Relaxed structures: Ni2Cu3

Films of Ni2Cu3 with (100) faces were cut to different thicknesses. Each has the bulk's composition, and bare surfaces. Indices refer to the conventional cell of the ordered crystal (C2/m). On the cubic axes of the simpler crystal in which Ni and Cu aren't told apart, (100) is of the type {211}. The in-plane lattice was held at the bulk's, and all atoms relaxed.

The (100) surface of Ni2Cu3 (C2/m), 3.6 Å film, spin-polarized, relaxed in PBEsol (VASP):
5
Lattice="6.0941 0 0 0 2.4847 0 0 0 15.9112" pbc="T T F"
Cu 0.744 0 6.753
Ni 2.812 1.242 7.113
Cu 5.081 1.242 7.956
Ni 1.256 1.242 8.798
Cu 3.325 0 9.158
